Relaxed structures: MoSSe

Sheets with different numbers of (0001) layers were taken from layered MoSSe, stacked as in the bulk. Indices refer to the conventional cell of the ordered crystal (P-3m1). Each sheet stands free in vacuum, and its atoms and in-plane lattice relaxed.

A sheet of MoSSe (P-3m1), 4 layers, relaxed in PBE+D3(BJ) (GPAW):
12
Lattice="3.2113 0 0 -1.6057 2.7811 0 0 0 34.7904" pbc="T T F"
Se 1.606 0.927 6.457
Mo 0 1.854 8.167
S 1.606 0.927 9.701
S 0 1.854 12.623
Mo 1.606 0.927 14.157
Se 0 1.854 15.866
Se 1.606 0.927 18.924
Mo 0 1.854 20.634
S 1.606 0.927 22.167
S 0 1.854 25.089
Mo 1.606 0.927 26.623
Se 0 1.854 28.334
